Relaxed structures: PdAl2

In PdAl2, one Pd atom in 8 was replaced by Li, Ag or Au. All runs used one cell of 24 atoms, in which the atoms and the lattice relaxed.

PdAl2 (Pnma), relaxed in r2SCAN:
{"group": "Pnma", "cell": {"a": 5.284, "b": 4.19, "c": 8.086}, "sites": [["Al", "4c", 0.0818, 0.75, 0.8217], ["Al", "4c", 0.1691, 0.75, 0.4686], ["Pd", "4c", 0.2268, 0.75, 0.1528]]}

PdAl2 (Pnma), relaxed in PBEsol:
{"group": "Pnma", "cell": {"a": 5.416, "b": 4.12, "c": 8.06}, "sites": [["Al", "4c", 0.0751, 0.75, 0.8261], ["Al", "4c", 0.1654, 0.75, 0.4679], ["Pd", "4c", 0.2355, 0.75, 0.1547]]}

PdAl2 (Pnma), relaxed in r2SCAN+D3(BJ):
{"group": "Pnma", "cell": {"a": 5.217, "b": 4.187, "c": 8.04}, "sites": [["Al", "4c", 0.0843, 0.25, 0.8209], ["Al", "4c", 0.17, 0.25, 0.4691], ["Pd", "4c", 0.2237, 0.25, 0.1524]]}

Li substituting for Pd in PdAl2 (Pnma), 1 in 8, relaxed in r2SCAN:
24
Lattice="-5.4734 4.1183 0.0645 5.4734 4.1183 -0.0645 0.0959 4.1183 -8.0941" pbc="T T T"
Al 1.948 7.236 -7.865
Al -3.525 7.178 -7.801
Pd 4.267 7.148 -6.897
Pd -1.206 7.266 -6.833
Al 0.487 9.266 -6.842
Al 0.489 5.148 -6.559
Al -2.295 5.148 -5.456
Al -2.158 9.266 -5.46
Pd -3.906 7.186 -5.252
Pd 1.567 7.228 -5.317
Al -0.816 3.155 -4.311
Al -0.816 7.141 -4.311
Al 1.147 5.148 -3.8
Al 0.75 9.266 -3.85
Pd -1.2 5.148 -2.79
Li 3.861 5.148 -2.817
Al -3.155 6.974 -2.557
Al 2.319 7.44 -2.621
Al -0.398 3.229 -1.338
Pd 1.531 5.148 -1.33
Al -0.398 7.067 -1.338
Pd -4.568 5.148 -1.107
Al -2.06 5.148 -0.338
Al 3.812 5.148 -0.273

Li substituting for Pd in PdAl2 (Pnma), 1 in 8, relaxed in PBEsol:
24
Lattice="-5.5119 4.0899 0.0559 5.5119 4.0899 -0.0559 0.0839 4.0899 -8.0829" pbc="T T T"
Al -3.557 7.126 -7.792
Al 1.955 7.189 -7.848
Pd 4.266 7.097 -6.877
Pd -1.246 7.218 -6.821
Al 0.464 9.202 -6.826
Al 0.467 5.112 -6.556
Al -2.212 9.202 -5.453
Al -2.328 5.112 -5.439
Pd -3.958 7.13 -5.262
Pd 1.554 7.185 -5.317
Al -0.816 3.13 -4.314
Al -0.816 7.095 -4.314
Al 1.147 5.112 -3.79
Al 0.747 9.202 -3.826
Pd -1.205 5.112 -2.788
Li 3.888 5.112 -2.809
Al -3.166 6.918 -2.572
Al 2.346 7.396 -2.628
Al -0.379 3.22 -1.326
Pd 1.555 5.112 -1.328
Al -0.379 7.005 -1.326
Pd -4.596 5.112 -1.111
Al -2.079 5.112 -0.344
Al 3.844 5.112 -0.273

Li substituting for Pd in PdAl2 (Pnma), 1 in 8, relaxed in r2SCAN+D3(BJ):
24
Lattice="-5.3747 4.1297 0.0755 5.3747 4.1297 -0.0755 0.111 4.1297 -8.0443" pbc="T T T"
Al 1.923 7.252 -7.822
Al -3.451 7.202 -7.746
Pd 4.246 7.176 -6.867
Pd -1.129 7.278 -6.791
Al 0.518 9.292 -6.781
Al 0.518 5.162 -6.526
Al -2.218 5.162 -5.427
Al -2.089 9.292 -5.438
Pd 1.572 7.241 -5.275
Pd -3.803 7.213 -5.2
Al -0.817 3.15 -4.263
Al -0.817 7.175 -4.263
Al 1.119 5.162 -3.786
Al 0.754 9.292 -3.834
Pd -1.203 5.162 -2.774
Li 3.794 5.162 -2.806
Al 2.262 7.431 -2.597
Al -3.113 7.023 -2.522
Al -0.416 3.212 -1.362
Al -0.416 7.112 -1.362
Pd 1.47 5.162 -1.319
Pd -4.478 5.162 -1.099
Al -2.001 5.162 -0.318
Al 3.732 5.162 -0.277

Ag substituting for Pd in PdAl2 (Pnma), 1 in 8, relaxed in r2SCAN:
24
Lattice="-5.551 4.1112 0.0555 5.551 4.1112 -0.0555 0.0799 4.1112 -8.0727" pbc="T T T"
Al -3.595 7.176 -7.773
Al 1.956 7.213 -7.829
Pd 4.276 7.138 -6.866
Pd -1.275 7.251 -6.811
Al 0.45 9.25 -6.816
Al 0.455 5.139 -6.568
Al -2.308 9.25 -5.506
Al -2.336 5.139 -5.402
Pd 1.525 7.238 -5.305
Pd -4.026 7.151 -5.249
Al -0.821 3.153 -4.315
Al -0.821 7.125 -4.315
Al 1.146 5.139 -3.788
Al 0.845 9.25 -3.822
Ag 3.981 5.139 -2.873
Pd -1.186 5.139 -2.784
Al -3.156 6.958 -2.563
Al 2.395 7.432 -2.619
Al -0.386 3.23 -1.3
Pd 1.514 5.139 -1.3
Al -0.386 7.048 -1.3
Pd -4.579 5.139 -1.096
Al -2.084 5.139 -0.365
Al 3.824 5.139 -0.253

Ag substituting for Pd in PdAl2 (Pnma), 1 in 8, relaxed in PBEsol:
24
Lattice="-5.5785 4.0845 0.0474 5.5785 4.0845 -0.0474 0.0687 4.0845 -8.0601" pbc="T T T"
Al -3.62 7.125 -7.762
Al 1.959 7.17 -7.81
Pd 4.277 7.09 -6.849
Pd -1.302 7.206 -6.801
Al 0.432 9.19 -6.792
Al 0.44 5.106 -6.567
Al -2.341 9.19 -5.487
Al -2.367 5.106 -5.395
Pd -4.062 7.104 -5.251
Pd 1.516 7.191 -5.299
Al -0.826 3.131 -4.315
Al -0.826 7.08 -4.315
Al 1.136 5.106 -3.778
Al 0.832 9.19 -3.8
Ag 3.996 5.106 -2.855
Pd -1.198 5.106 -2.778
Al -3.167 6.91 -2.577
Al 2.411 7.385 -2.625
Al -0.369 3.214 -1.298
Pd 1.534 5.106 -1.302
Al -0.369 6.997 -1.298
Pd -4.594 5.106 -1.102
Al -2.093 5.106 -0.365
Al 3.845 5.106 -0.25

Ag substituting for Pd in PdAl2 (Pnma), 1 in 8, relaxed in r2SCAN+D3(BJ):
24
Lattice="-5.4891 4.1061 0.0627 5.4891 4.1061 -0.0627 0.0899 4.1061 -8.0236" pbc="T T T"
Al 1.941 7.2 -7.785
Al -3.548 7.171 -7.722
Pd 4.26 7.13 -6.833
Pd -1.229 7.242 -6.77
Al 0.471 9.239 -6.77
Al 0.468 5.133 -6.524
Al -2.264 9.239 -5.475
Al -2.292 5.133 -5.375
Pd 1.526 7.225 -5.27
Pd -3.963 7.146 -5.207
Al -0.815 3.143 -4.279
Al -0.815 7.122 -4.279
Al 1.135 5.133 -3.768
Al 0.85 9.239 -3.804
Ag 3.937 5.133 -2.859
Pd -1.188 5.133 -2.775
Al 2.358 7.41 -2.595
Al -3.131 6.961 -2.533
Al -0.394 3.219 -1.309
Pd 1.484 5.133 -1.287
Al -0.394 7.047 -1.309
Pd -4.535 5.133 -1.083
Al -2.054 5.133 -0.358
Al 3.78 5.133 -0.253

Au substituting for Pd in PdAl2 (Pnma), 1 in 8, relaxed in r2SCAN:
24
Lattice="-5.5619 4.1086 0.0684 5.5619 4.1086 -0.0684 0.0959 4.1086 -8.0431" pbc="T T T"
Al 1.962 7.177 -7.8
Al -3.6 7.203 -7.731
Pd 4.289 7.219 -6.852
Al 0.454 5.136 -6.77
Pd -1.272 7.161 -6.783
Al 0.469 9.244 -6.585
Al -2.294 5.136 -5.454
Al 3.225 5.136 -5.476
Pd 1.524 7.135 -5.28
Pd -4.037 7.245 -5.212
Al -0.825 3.087 -4.293
Al -0.825 7.184 -4.293
Al 1.21 9.244 -3.806
Al 0.868 5.136 -3.747
Au 4.395 5.136 -2.853
Pd -1.53 5.136 -2.81
Al 2.417 3.217 -2.616
Al 2.417 7.054 -2.616
Al -0.409 3.035 -1.297
Al -0.409 7.237 -1.297
Pd -4.117 5.136 -1.216
Pd 1.08 5.136 -1.161
Al 3.518 5.136 -0.385
Al -1.799 5.136 -0.251

Au substituting for Pd in PdAl2 (Pnma), 1 in 8, relaxed in PBEsol:
24
Lattice="-5.5859 4.0848 0.061 5.5859 4.0848 -0.061 0.0857 4.0848 -8.0319" pbc="T T T"
Al 1.962 7.133 -7.784
Al -3.624 7.163 -7.723
Pd -1.297 7.12 -6.775
Pd 4.289 7.177 -6.836
Al 0.437 5.106 -6.75
Al 0.45 9.191 -6.584
Al 3.226 5.106 -5.459
Al -2.323 5.106 -5.435
Pd 1.52 7.096 -5.277
Pd -4.066 7.201 -5.216
Al -0.824 3.074 -4.294
Al -0.824 7.138 -4.294
Al 1.187 9.191 -3.801
Al 0.872 5.106 -3.732
Pd -1.531 5.106 -2.796
Au 4.401 5.106 -2.838
Al 2.43 3.193 -2.622
Al 2.43 7.019 -2.622
Al -0.396 3.019 -1.297
Al -0.396 7.193 -1.297
Pd -4.133 5.106 -1.229
Pd 1.1 5.106 -1.159
Al 3.538 5.106 -0.373
Al -1.816 5.106 -0.253

Au substituting for Pd in PdAl2 (Pnma), 1 in 8, relaxed in r2SCAN+D3(BJ):
24
Lattice="-5.4978 4.1015 0.0726 5.4978 4.1015 -0.0726 0.1013 4.1015 -7.9999" pbc="T T T"
Al 1.943 7.167 -7.759
Al -3.554 7.188 -7.687
Pd 4.266 7.207 -6.821
Al 0.467 5.127 -6.727
Pd -1.231 7.149 -6.748
Al 0.476 9.228 -6.538
Al 3.202 5.127 -5.457
Al -2.255 5.127 -5.437
Pd 1.523 7.124 -5.25
Pd -3.974 7.232 -5.177
Al -0.82 3.083 -4.264
Al -0.82 7.171 -4.264
Al 1.211 9.228 -3.784
Al 0.86 5.127 -3.732
Pd -1.53 5.127 -2.797
Au 4.337 5.127 -2.85
Al 2.379 3.214 -2.591
Al 2.379 7.039 -2.591
Al -0.414 3.032 -1.306
Al -0.414 7.222 -1.306
Pd -4.082 5.127 -1.198
Pd 1.052 5.127 -1.152
Al 3.482 5.127 -0.387
Al -1.772 5.127 -0.245
